Relaxed structures: ScPt3

In ScPt3, every Pt atom was replaced by Pd or Ir. Each began in the structure of ScPt3, and the atoms and the lattice relaxed within its symmetry.

ScIr3 (Pm-3m), held on the lattice of ScPt3, relaxed in PBEsol (Quantum ESPRESSO):
{"group": "Pm-3m", "cell": {"a": 3.948}, "sites": [["Ir", "3c", 0, 0.5, 0.5], ["Sc", "1a", 0, 0, 0]]}

ScIr3 (Pm-3m), held on the lattice of ScPt3, relaxed in PBE (VASP):
{"group": "Pm-3m", "cell": {"a": 4.006}, "sites": [["Ir", "3c", 0, 0.5, 0.5], ["Sc", "1a", 0, 0, 0]]}

ScIr3 (Pm-3m), held on the lattice of ScPt3, relaxed in r2SCAN (VASP):
{"group": "Pm-3m", "cell": {"a": 3.984}, "sites": [["Ir", "3c", 0, 0.5, 0.5], ["Sc", "1a", 0, 0, 0]]}
